Trigonal Ni3AgCu2Au2 from first principles

Ni3AgCu2Au2 was derived from Ni3AgCu2Sn2 (R3m; itself made from Cu3Sn by substitution) by replacing Sn by Au.

The geometry is from r2SCAN (our DFT code, 500 eV cutoff) under symmetry constraints. Single-point runs followed with the hybrid HSE06 (our DFT code) and LDA (VASP). Values from the machine-learned potential MACE-MPA-0 follow a separate relaxation.

Computing times, on virtual CPUs of a shared AMD EPYC server
Method | k-points | One run
r2SCAN (our DFT code) | 11×11×11 | 3.6 min on 1 CPU
r2SCAN (GPAW) | 11×11×11 | not given
LDA (VASP) | 11×11×11 | not given
r2SCAN+rVV10 (our DFT code) | 11×11×11 | 2.6 min on 1 CPU
HSE06 (our DFT code) | 9×9×9 | 74 s on 16 CPUs
MACE-MPA-0 | n/a | under 1 s on 1 CPU
One run is the wall time to compute the 8-atom cell from scratch, at fixed geometry with those k-points, plus any analysis of its bands, orbitals and charges, which differs between methods.

A machine-learned potential finds that this structure, once disturbed, distorts and gains at least 35 meV per atom. The properties listed below are for a state with no moment on Ni. HSE06 tends to make a metal's bands too wide and its moments too large, so a GGA is often nearer to measurement. The density of states is a broadened average over interpolated bands, and can be 20% or more from the value at the Fermi level itself.

Property | Method and value
Formation energy (eV/atom) | r2SCAN gives 0.141, MACE-MPA-0 gives 0.121
Volume per atom (Å³) | r2SCAN gives 13.31, MACE-MPA-0 gives 13.94
Density of states at E_F (states/eV per atom) | r2SCAN gives 0.78, HSE06 gives 0.37, LDA gives 0.86

It has no band gap in r2SCAN, and the states at the Fermi level are mainly Ni d. It has none in HSE06 either.

At 0 K, MACE-MPA-0 finds it unstable against strain. In r2SCAN it is unstable against its elements.

data_Ni3AgCu2Au2
_symmetry_space_group_name_H-M 'R3m'
_symmetry_Int_Tables_number 160
_cell_length_a 4.224
_cell_length_b 4.224
_cell_length_c 20.678
_cell_angle_alpha 90
_cell_angle_beta 90
_cell_angle_gamma 120
loop_
_atom_site_label
_atom_site_fract_x
_atom_site_fract_y
_atom_site_fract_z
Ni1 0 0 0.1312
Ni2 0 0 0.2477
Ni3 0 0 0.8778
Cu1 0 0 0.3712
Cu2 0 0 0.6218
Ag1 0 0 0.7504
Au1 0 0 0.9993
Au2 0 0 0.5006